Monoclinic Mg3SeTe2 from first principles

The starting structure is a calculated one from the Alexandria database (agm005893148).

How was it computed?
Our DFT code relaxed the cell in HSE06, with our DFT code's soft PAW datasets, plane waves to 420 eV, Gaussian smearing of 0.02 eV. A copy was also relaxed with r2SCAN (our DFT code) and the machine-learned potential PET-MAD-S 1.6.

Computing times, on virtual CPUs of a shared AMD EPYC server
Method | k-points | One run
HSE06 (our DFT code) | 4×4×4 | 1.7 min on 6 CPUs
HSE06 (VASP) | 2×2×2 | not given
r2SCAN (our DFT code) | 4×4×4 | 2.3 min on 1 CPU
LAK (VASP) | 4×4×4 | not given
mTASK (VASP) | 4×4×4 | not given
HSEsol (VASP) | 2×2×2 | not given
PET-MAD-S 1.6 | n/a | under 1 s on 1 CPU
One run is the wall time to compute the 12-atom cell from scratch, at fixed geometry with those k-points, plus any analysis of its bands, orbitals and charges, which differs between methods. Semilocal runs correct the energies, forces and stresses of HSE06 (VASP) for a coarse k-mesh, and a single run's time leaves them out.

Spin-orbit coupling is left out of the properties listed below, though the crystal holds Te.

Where are the atoms?
data_Mg3SeTe2
_symmetry_space_group_name_H-M 'Cc'
_symmetry_Int_Tables_number 9
_cell_length_a 7.702
_cell_length_b 13.353
_cell_length_c 7.689
_cell_angle_alpha 90
_cell_angle_beta 109.34
_cell_angle_gamma 90
loop_
_atom_site_label
_atom_site_fract_x
_atom_site_fract_y
_atom_site_fract_z
Mg1 0.0001 0.0738 0.9996
Mg2 0.0055 0.2392 0.5215
Mg3 0.03 0.4162 0.022
Se1 0.3869 0.4201 0.1398
Te1 0.3852 0.0843 0.1385
Te2 0.3874 0.7463 0.1384

What does the calculation predict?
Property | HSE06 | r2SCAN | PET-MAD-S 1.6
Band gap (eV) | 3.15 | 2.95 | n/a
Formation energy (eV/atom) | −1.156 | −1.185 | −1.204
Volume per atom (Å³) | 31.09 | 31.08 | 31.08
Bulk modulus (GPa) | n/a | n/a | 39

In HSE06 the gap is direct; the valence edge is mainly Te p; the conduction edge is mainly Te s and Mg s. mTASK in the program VASP disagrees on the band gap, giving 4.88 eV.

What is known of its stability?
At 0 K, PBEsol in our DFT code finds no imaginary vibration at the zone centre.